Computed properties of Y3Sc2Ga3N8 (Cm)

Y3Sc2Ga3N8 was derived from Y3Sc2In3N8 (Cm; itself made from Y3ScN4 by substitution) by replacing In by Ga.

How was it computed?
We optimised the atoms and lattice with plane-wave r2SCAN in VASP, keeping the symmetry. We then ran the hybrid HSEsol (VASP) on the result.

Computing times, on virtual CPUs of a shared Intel Xeon server
Method | k-points | One run
r2SCAN (VASP) | 7×5×7 | 5 min on 8 CPUs
r2SCAN+rVV10 (VASP) | 7×5×7 | 4.7 min on 16 CPUs
HSEsol (VASP) | 4×3×4 | 32 min on 16 CPUs
One run is the wall time to compute the 16-atom cell from scratch, at fixed geometry with those k-points, plus any analysis of its bands, orbitals and charges, which differs between methods.

An atom moved by 1.0 Å as the cell relaxed, so its bonds may not be those that it was built with. A machine-learned potential finds that this structure, once disturbed, distorts and gains at least 5 meV per atom.

Where are the atoms?
data_Y3Sc2Ga3N8
_symmetry_space_group_name_H-M 'Cm'
_symmetry_Int_Tables_number 8
_cell_length_a 22.434
_cell_length_b 3.3
_cell_length_c 5.521
_cell_angle_alpha 90
_cell_angle_beta 91.76
_cell_angle_gamma 90
loop_
_atom_site_label
_atom_site_fract_x
_atom_site_fract_y
_atom_site_fract_z
N1 0.5647 0 0.874
N2 0.2067 0 0.9306
N3 0.9486 0 0.6727
N4 0.2977 0 0.4489
N5 0.0582 0 0.3455
N6 0.6744 0 0.4096
N7 0.4457 0 0.182
N8 0.8466 0 0.9413
Sc1 0.9983 0 0.0203
Sc2 0.4951 0 0.5174
Y1 0.7596 0 0.7463
Y2 0.1248 0 0.6956
Y3 0.8661 0 0.3497
Ga1 0.3914 0 0.8877
Ga2 0.2215 0 0.2685
Ga3 0.6007 0 0.2101

What does the calculation predict?
Band gap (eV): r2SCAN gives 1.83, HSEsol gives 2.46
Formation energy (eV/atom): r2SCAN gives −1.347
Volume per atom (Å³): r2SCAN gives 12.77
Harmonic-mean electron mass (m_e): r2SCAN gives 0.627

In r2SCAN the gap is nearly direct; the valence edge is mainly N p; the conduction edge is mainly Y d and Sc d. Local-orbital LDA in the program SIESTA disagrees on the harmonic-mean electron mass, giving 0.872 m_e.

What is known of its stability?
At 0 K, the machine-learned potential PET-OMat-S finds it unstable, with imaginary vibration at the zone centre (down to 47i cm⁻¹).